Relaxed structures: Cu3Se2

Films of Cu3Se2 with (100) faces were cut to different thicknesses. Each has the bulk's composition, and bare surfaces. The in-plane lattice was held at the bulk's, and all atoms relaxed.

Cu3Se2 (P-421m), relaxed in PBEsol (GPAW):
{"group": "P-42_1m", "cell": {"a": 6.249, "c": 4.342}, "sites": [["Cu", "2a", 0, 0, 0], ["Cu", "4e", 0.1458, 0.6458, 0.7654], ["Se", "4e", 0.2327, 0.2673, 0.7294]]}

The (100) surface of Cu3Se2 (P-421m), 6.2 Å film, relaxed in PBEsol (GPAW):
10
Lattice="6.2494 0 0 0 4.3424 0 0 0 19.0332" pbc="T T F"
Se 1.689 0.71 6.534
Cu 3.875 0.404 7.205
Cu 0.088 0.035 8.057
Cu 2.215 1.093 8.896
Se 4.633 1.138 9.28
Se 1.508 3.204 9.753
Cu 5.34 3.25 10.137
Cu 3.212 4.307 10.976
Cu 0.75 3.938 11.828
Se 4.813 3.632 12.499

The (100) surface of Cu3Se2 (P-421m), 9.4 Å film, relaxed in PBEsol (GPAW):
15
Lattice="6.2494 0 0 0 4.3424 0 0 0 22.1579" pbc="T T F"
Se 1.698 0.764 6.505
Cu 3.861 0.524 7.257
Cu 0.053 0.2 8.031
Cu 2.175 1.245 8.869
Se 4.611 1.287 9.333
Se 1.497 3.326 9.709
Cu 5.37 3.443 10.121
Cu 3.125 0.178 11.079
Cu 0.88 3.443 12.037
Se 4.752 3.326 12.448
Se 1.638 1.287 12.825
Cu 4.074 1.245 13.289
Cu 6.196 0.2 14.127
Cu 2.389 0.524 14.901
Se 4.551 0.764 15.653

The (100) surface of Cu3Se2 (P-421m), 12.5 Å film, relaxed in PBEsol (GPAW):
20
Lattice="6.2494 0 0 0 4.3424 0 0 0 25.2826" pbc="T T F"
Se 1.698 0.569 6.505
Cu 3.859 0.39 7.267
Cu 0.053 0.06 8.05
Cu 2.174 1.102 8.868
Se 4.62 1.168 9.333
Se 1.495 3.187 9.699
Cu 5.377 3.336 10.164
Cu 3.154 0.035 11.05
Cu 0.909 3.298 12.034
Se 4.783 3.181 12.514
Se 1.658 1.161 12.769
Cu 4.034 1.045 13.249
Cu 0.029 4.307 14.233
Cu 2.252 1.006 15.118
Se 4.62 1.155 15.584
Se 1.496 3.174 15.949
Cu 5.299 3.24 16.415
Cu 3.178 4.283 17.233
Cu 0.734 3.952 18.015
Se 4.822 3.773 18.777
